Relaxed structures: Ni5Ga2Sb

One point defect at a time was put into Ni5Ga2Sb: Sb-on-Ga antisite; Sb vacancy; Ga-on-Sb antisite. The perfect cell has 32 atoms. Its lattice was held, and the atoms relaxed.

Ni5Ga2Sb (I4/mmm), relaxed in PBEsol:
{"group": "I4/mmm", "cell": {"a": 3.731, "c": 13.994}, "sites": [["Ga", "4e", 0, 0, 0.2451], ["Ni", "2a", 0, 0, 0], ["Ni", "8g", 0, 0.5, 0.1315], ["Sb", "2b", 0, 0, 0.5]]}

A neutral Sb-on-Ga antisite in Ni5Ga2Sb (I4/mmm), 32-atom cell, relaxed in r2SCAN:
32
Lattice="-7.482 0 0 0 7.482 0 1.8705 1.8705 -7.0213" pbc="T T T"
Sb -3.745 3.737 -7.02
Sb 0.004 3.737 -7.015
Sb -3.745 7.486 -7.015
Ni -3.748 1.871 -5.187
Ni 0.007 1.87 -5.176
Ni -5.611 3.734 -5.187
Ni -1.873 3.687 -5.211
Ni -3.795 5.609 -5.211
Ni 0.054 5.612 -5.198
Ni -5.612 7.489 -5.176
Ni -1.87 7.536 -5.198
Ga -5.611 1.871 -3.591
Ga -1.871 1.873 -3.57
Ga -5.609 5.61 -3.57
Sb -1.873 5.609 -3.606
Ga -3.803 3.679 -3.43
Ga 0.062 3.681 -3.428
Ga -3.801 7.544 -3.428
Ga 0.06 7.542 -3.427
Ni -3.749 1.872 -1.819
Ni 0.008 1.871 -1.822
Ni -5.61 3.733 -1.819
Ni -1.872 3.705 -1.839
Ni -3.777 5.61 -1.839
Ni 0.036 5.611 -1.843
Ni -5.611 7.49 -1.822
Ni -1.871 7.518 -1.843
Ni -3.733 3.749 -0.008
Ni -0.008 3.749 -0.009
Sb -1.867 5.615 -0.002
Ni -3.733 7.474 -0.009
Ni -0.008 7.474 -0.002

A neutral Sb-on-Ga antisite in Ni5Ga2Sb (I4/mmm), 32-atom cell, relaxed in PBEsol:
32
Lattice="-7.4624 0 0 0 7.4624 0 1.8656 1.8656 -6.9972" pbc="T T T"
Sb -3.735 3.727 -6.996
Sb 0.004 3.728 -6.989
Sb -3.734 7.466 -6.989
Ni -3.738 1.866 -5.173
Ni 0.006 1.865 -5.162
Ni -5.596 3.724 -5.173
Ni -1.869 3.679 -5.194
Ni -3.784 5.594 -5.194
Ni 0.053 5.598 -5.181
Ni -5.597 7.469 -5.162
Ni -1.864 7.516 -5.181
Ga -5.596 1.866 -3.576
Ga -1.867 1.869 -3.555
Ga -5.594 5.596 -3.555
Sb -1.868 5.594 -3.588
Ga -3.793 3.67 -3.422
Ga 0.062 3.672 -3.42
Ga -3.791 7.524 -3.42
Ga 0.06 7.522 -3.419
Ni -3.739 1.867 -1.81
Ni 0.008 1.867 -1.813
Ni -5.595 3.724 -1.81
Ni -1.868 3.694 -1.831
Ni -3.768 5.595 -1.831
Ni 0.037 5.596 -1.835
Ni -5.596 7.47 -1.813
Ni -1.866 7.5 -1.835
Ni -3.723 3.74 -0.004
Ni -0.008 3.74 -0.01
Sb -1.862 5.6 -0.005
Ni -3.723 7.454 -0.01
Ni -0.008 7.454 -0.004

A neutral Sb vacancy in Ni5Ga2Sb (I4/mmm), 32-atom cell, relaxed in r2SCAN:
{"group": "C2/m", "cell": {"a": 10.581, "b": 10.581, "c": 7.503, "beta": 110.64}, "sites": [["Ga", "4i", 0.1241, 0, 0.5016], ["Ga", "4i", 0.1306, 0.5, 0.5157], ["Ga", "8j", 0.123, 0.2484, 0.492], ["Ni", "4g", 0, 0.2484, 0], ["Ni", "4i", 0.2488, 0, 0.0031], ["Ni", "8j", 0.0567, 0.3748, 0.7331], ["Ni", "8j", 0.0595, 0.1219, 0.7436], ["Ni", "8j", 0.1857, 0.1234, 0.2561], ["Ni", "8j", 0.1919, 0.3763, 0.2667], ["Sb", "2b", 0, 0.5, 0], ["Sb", "4e", 0.25, 0.25, 0]]}

A neutral Sb vacancy in Ni5Ga2Sb (I4/mmm), 32-atom cell, relaxed in PBEsol:
{"group": "C2/m", "cell": {"a": 10.553, "b": 10.553, "c": 7.478, "beta": 110.66}, "sites": [["Ga", "4i", 0.1241, 0, 0.5024], ["Ga", "4i", 0.1307, 0.5, 0.5155], ["Ga", "8j", 0.1232, 0.2483, 0.4929], ["Ni", "4g", 0, 0.2482, 0], ["Ni", "4i", 0.2486, 0, 0.0032], ["Ni", "8j", 0.0568, 0.3747, 0.7334], ["Ni", "8j", 0.0594, 0.1216, 0.7451], ["Ni", "8j", 0.1849, 0.123, 0.2549], ["Ni", "8j", 0.1917, 0.3762, 0.266], ["Sb", "2b", 0, 0.5, 0], ["Sb", "4e", 0.25, 0.25, 0]]}

A neutral Ga-on-Sb antisite in Ni5Ga2Sb (I4/mmm), 32-atom cell, relaxed in r2SCAN:
{"group": "C2/m", "cell": {"a": 10.581, "b": 10.581, "c": 7.503, "beta": 110.64}, "sites": [["Ga", "2a", 0, 0, 0], ["Ga", "4i", 0.1261, 0, 0.5089], ["Ga", "4i", 0.1296, 0.5, 0.5137], ["Ga", "8j", 0.1227, 0.2489, 0.4909], ["Ni", "4g", 0, 0.2471, 0], ["Ni", "4i", 0.2475, 0, 0.0019], ["Ni", "8j", 0.0581, 0.3745, 0.7348], ["Ni", "8j", 0.0586, 0.1224, 0.7431], ["Ni", "8j", 0.1864, 0.1231, 0.2574], ["Ni", "8j", 0.1913, 0.3752, 0.2645], ["Sb", "2b", 0, 0.5, 0], ["Sb", "4e", 0.25, 0.25, 0]]}

A neutral Ga-on-Sb antisite in Ni5Ga2Sb (I4/mmm), 32-atom cell, relaxed in PBEsol:
{"group": "C2/m", "cell": {"a": 10.553, "b": 10.553, "c": 7.478, "beta": 110.66}, "sites": [["Ga", "2a", 0, 0, 0], ["Ga", "4i", 0.1261, 0, 0.5087], ["Ga", "4i", 0.1295, 0.5, 0.5132], ["Ga", "8j", 0.1229, 0.2489, 0.4915], ["Ni", "4g", 0, 0.2473, 0], ["Ni", "4i", 0.2477, 0, 0.0018], ["Ni", "8j", 0.0582, 0.3745, 0.7352], ["Ni", "8j", 0.0587, 0.1225, 0.7434], ["Ni", "8j", 0.1863, 0.1231, 0.2572], ["Ni", "8j", 0.1911, 0.3752, 0.2641], ["Sb", "2b", 0, 0.5, 0], ["Sb", "4e", 0.25, 0.25, 0]]}
